HfZr3 (Pmm2)

The starting structure is a calculated one from the Alexandria database (agm001829380).

The geometry is from PBEsol (our DFT code, 420 eV cutoff) under symmetry constraints. Values from the machine-learned potential PET-OMAD-S follow a separate relaxation.

Computing times, on virtual CPUs of a shared AMD EPYC server
Method | k-points | One run
PBEsol (our DFT code) | 12×7×7 | 42 s on 1 CPU
r2SCAN (our DFT code) | 12×7×7 | 67 s on 1 CPU
HSE06 (our DFT code) | 10×6×6 | 89 s on 4 CPUs
sX-LDA (VASP) | 10×6×6 | not given
PET-OMAD-S | n/a | under 1 s on 1 CPU
One run is the wall time to compute the 4-atom cell from scratch, at fixed geometry with those k-points, plus any analysis of its bands, orbitals and charges, which differs between methods. sX-LDA (VASP) takes its exact exchange from every second k-point along each axis.

PBEsol: This metal's shear constants change too much with the k-mesh or smearing to give. The plasma energy is the unscreened one, from the bands' slopes on the Fermi surface, which was sampled on a fine grid of its own, and not on the k-mesh. It is not the plasmon's energy, which is shifted by transitions between bands. Among metals that have been measured, Drude fits to optical data mostly come within 10% of such values for simple and noble metals. They are up to about 40% lower for transition metals and their compounds, and lower still for strongly correlated ones. The mean over directions is a root mean square. Spin-orbit coupling can matter with Hf: in tests on metals with 5d elements, it lowered the plasma energy by 5% typically and 17% at most. The resistivity is only the part that phonons cause in a perfect, ordered crystal, by the Boltzmann equation with harmonic phonons and no thermal expansion. In tests, half of 74 compounds measured 1.1 to 2 times r2SCAN's value, or 1.2 to 2.1 times PBEsol's, in part from their defects. A quarter measured more, carbides often several times as much, and a few about a third less than was computed. Spin-orbit coupling is left out, and can matter with Hf: in tests with Ta, W, Re, Ir and Pt, leaving it out put the resistivity 4 to 36% low. The mean over directions is the inverse of the mean conductivity, and is near a polycrystal's value.

The crystal is orthorhombic (Pmm2). Its primitive cell in fractional coordinates:
a, b, c = 3.181, 5.084, 5.505 Å; α, β, γ = 90°, 90°, 90°
Zr 0 0.5 0.3338
Zr 0.5 0 0.5007
Zr 0.5 0.5 0.8364
Hf 0 0 0.0002

Property | PBEsol | PET-OMAD-S
Volume per atom (Å³) | 22.26 | 22.26
Resistivity from phonons at 300 K (mean over directions), in μΩ cm | 49.2 | n/a
Drude plasma energy (mean over directions), in eV | 3.95 | n/a

It has no band gap in PBEsol, and the states at the Fermi level are mainly Zr d and Hf d. It has none in HSE06 or sX-LDA either.

At 0 K, PBEsol finds no imaginary vibration in a supercell of 144 atoms.